Zr2TiVSi4 (Pmmm)

The starting structure is that of TiSi (Pmm2), with 1/2 of the Ti replaced by Zr and 1/4 of the Ti replaced by V in one ordered arrangement.

We optimised the atoms and lattice with plane-wave PBE in GPAW, keeping the symmetry. We then ran SCAN (VASP) on the result. For comparison we relaxed it with the machine-learned potential PET-MAD-S 1.6.

Computing times, on virtual CPUs of a shared server
Method | k-points | One run
PBE (GPAW) | 9×5×8 | 5 min on 2 CPUs
SCAN (VASP) | 9×5×8 | not given
PET-MAD-S 1.6 | n/a | under 1 s on 1 CPU
One run is the wall time to compute the 8-atom cell from scratch, at fixed geometry with those k-points, plus any analysis of its bands, orbitals and charges, which differs between methods.

A machine-learned potential finds that this structure, once disturbed, distorts and gains at least 282 meV per atom. The density of states is a broadened average over interpolated bands, and can be 20% or more from the value at the Fermi level itself.

Property | Method and value
Formation energy (eV/atom) | PBE gives −0.439, PET-MAD-S 1.6 gives −0.407
Volume per atom (Å³) | PBE gives 15.95, PET-MAD-S 1.6 gives 15.87
Density of states at E_F (states/eV per atom) | PBE gives 0.55, SCAN gives 0.47

It has no band gap in PBE, and the states at the Fermi level are mainly V d, Zr d and Ti d.

At 0 K, PET-MAD-S 1.6 finds it unstable, with imaginary vibration at the zone centre (down to 106i cm⁻¹).

The crystal is orthorhombic (Pmmm). Its primitive cell in extended XYZ format, in Å:
8
Lattice="3.7045 0 0 0 7.5732 0 0 0 4.5488" pbc="T T T"
Si 0 5.542 2.505
Si 0 2.031 2.505
Si 1.852 2.046 0.231
Si 1.852 5.527 0.231
Ti 1.852 3.787 2.505
V 0 3.787 0.231
Zr 1.852 0 2.505
Zr 0 0 0.231